Relaxed structures: ScZn2

In ScZn2, every Zn atom was replaced by Cu, Ga or In. Each began in the structure of ScZn2, and the atoms and the lattice relaxed within its symmetry.

ScZn2 (P6/mmm), relaxed in OFR2 (VASP):
{"group": "P6/mmm", "cell": {"a": 4.282, "c": 3.153}, "sites": [["Sc", "1b", 0, 0, 0.5], ["Zn", "2c", "1/3", "2/3", 0]]}

ScCu2 (P6/mmm), unstable to distortion according to a learned potential, relaxed in r2SCAN (our DFT code):
{"group": "P6/mmm", "cell": {"a": 4.158, "c": 3.104}, "sites": [["Cu", "2c", "1/3", "2/3", 0], ["Sc", "1b", 0, 0, 0.5]]}

ScCu2 (P6/mmm), unstable to distortion according to a learned potential, relaxed in PBEsol (our DFT code):
{"group": "P6/mmm", "cell": {"a": 4.152, "c": 3.026}, "sites": [["Cu", "2c", "1/3", "2/3", 0], ["Sc", "1b", 0, 0, 0.5]]}

ScCu2 (P6/mmm), unstable to distortion according to a learned potential, relaxed in OFR2 (VASP):
{"group": "P6/mmm", "cell": {"a": 4.14, "c": 3.089}, "sites": [["Cu", "2c", "1/3", "2/3", 0], ["Sc", "1b", 0, 0, 0.5]]}

ScGa2 (P6/mmm), relaxed in OFR2 (VASP):
{"group": "P6/mmm", "cell": {"a": 4.231, "c": 3.319}, "sites": [["Ga", "2c", "1/3", "2/3", 0], ["Sc", "1b", 0, 0, 0.5]]}

ScIn2 (P6/mmm), relaxed in r2SCAN (our DFT code):
{"group": "P6/mmm", "cell": {"a": 4.906, "c": 3.281}, "sites": [["In", "2c", "1/3", "2/3", 0], ["Sc", "1b", 0, 0, 0.5]]}

ScIn2 (P6/mmm), relaxed in PBEsol (our DFT code):
{"group": "P6/mmm", "cell": {"a": 4.871, "c": 3.238}, "sites": [["In", "2c", "1/3", "2/3", 0], ["Sc", "1b", 0, 0, 0.5]]}

ScIn2 (P6/mmm), relaxed in OFR2 (VASP):
{"group": "P6/mmm", "cell": {"a": 4.882, "c": 3.244}, "sites": [["In", "2c", "1/3", "2/3", 0], ["Sc", "1b", 0, 0, 0.5]]}

ScCu2 (P6/mmm), held on the lattice of ScZn2, relaxed in r2SCAN (our DFT code):
{"group": "P6/mmm", "cell": {"a": 4.311, "c": 3.184}, "sites": [["Cu", "2c", "1/3", "2/3", 0], ["Sc", "1b", 0, 0, 0.5]]}

ScCu2 (P6/mmm), held on the lattice of ScZn2, relaxed in PBEsol (our DFT code):
{"group": "P6/mmm", "cell": {"a": 4.293, "c": 3.131}, "sites": [["Cu", "2c", "1/3", "2/3", 0], ["Sc", "1b", 0, 0, 0.5]]}

ScCu2 (P6/mmm), held on the lattice of ScZn2, relaxed in OFR2 (VASP):
{"group": "P6/mmm", "cell": {"a": 4.282, "c": 3.153}, "sites": [["Cu", "2c", "1/3", "2/3", 0], ["Sc", "1b", 0, 0, 0.5]]}
